Computed properties of MnRuNiGa (F-43m)

The starting structure is a calculated one from the Alexandria database (agm002376662).

Method
Our DFT code relaxed the cell in r2SCAN, with our DFT code's soft PAW datasets, plane waves to 500 eV, Gaussian smearing of 0.1 eV. That geometry also served for PBEsol+SOC (VASP). A copy was also relaxed with PBEsol (our DFT code).

Computing times, on virtual CPUs of a shared AMD EPYC server
Method | k-points | One run
r2SCAN (our DFT code) | 11×11×11 | 43 s on 1 CPU
r2SCAN (VASP) | 11×11×11 | not given
PBEsol (our DFT code) | 11×11×11 | 33 s on 1 CPU
PBEsol+SOC (VASP) | 11×11×11 | not given
r2SCAN (our DFT code, second run) | 11×11×11 | 28 s on 1 CPU
OFR2 (VASP) | 11×11×11 | not given
mBEEF (VASP) | 11×11×11 | not given
HSE06 (our DFT code) | 10×10×10 | 44 s on 8 CPUs
PBEsol+DMFT (w2dynamics) | 10×10×10 | not given
One run is the wall time to compute the 4-atom cell from scratch, at fixed geometry with those k-points, plus any analysis of its bands, orbitals and charges, which differs between methods. DMFT's k-points and times are for primitive cells, which can have fewer atoms, and one run covers its bands and all the iterations of its loop.

r2SCAN tends to overstate a metal's moments. The formation energy's elemental references include antiferromagnetic fcc Mn. The density of states is a broadened average over interpolated bands, and can be 20% or more from the value at the Fermi level itself. Bulk MnRuNiGa was computed with parallel spins. At its relaxed geometry under PBEsol, one antiparallel start ends within 15 meV per magnetic atom, so the true order is left open.

Structure
The crystal is cubic (F-43m). Its primitive cell in fractional coordinates:
a, b, c = 4.164, 4.164, 4.164 Å; α, β, γ = 60°, 60°, 60°
Mn 0 0 0
Ni 0.75 0.75 0.75
Ga 0.5 0.5 0.5
Ru 0.25 0.25 0.25

Properties
Property | Method and value
Formation energy (eV/atom) | r2SCAN gives −0.350, PBEsol gives −0.203
Spin moment per atom (μB) | r2SCAN gives 1.03, PBEsol gives 1.00, PBEsol+SOC gives 1.00
Volume per atom (Å³) | r2SCAN gives 12.76, PBEsol gives 12.47
Bulk modulus (GPa) | PBEsol gives 210
Density of states at E_F (states/eV per atom) | r2SCAN gives 0.35, PBEsol gives 0.63, PBEsol+SOC gives 0.62
Shear modulus (GPa) | PBEsol gives 85

It has no band gap in r2SCAN, and the states at the Fermi level are mainly Ru d and Mn d. It has none in HSE06 either. Dynamical mean-field theory (PBEsol+DMFT in w2dynamics; U = 6 eV and J = 0.76 eV on Mn d; U = 8.5 eV and J = 0.93 eV on Ni d; U = 4.7 eV and J = 0.62 eV on Ru d) describes the paramagnet at 600 K. Such results depend on U and J. The paramagnet is a bad metal, in which d electrons of Mn scatter too strongly to form quasiparticles, so it has no mass enhancement. It has unscreened d moments of up to 3.4 μB.

Experiment
The measured lattice constant a is 5.922 Å at 295 K (Panda et al., 2026), while r2SCAN gives 5.889 Å. The measured volume per atom is 12.98 Å³ at 295 K (Panda et al., 2026), while r2SCAN gives 12.76 Å³.

Stability
At 0 K, PBEsol finds no imaginary vibration at the zone centre.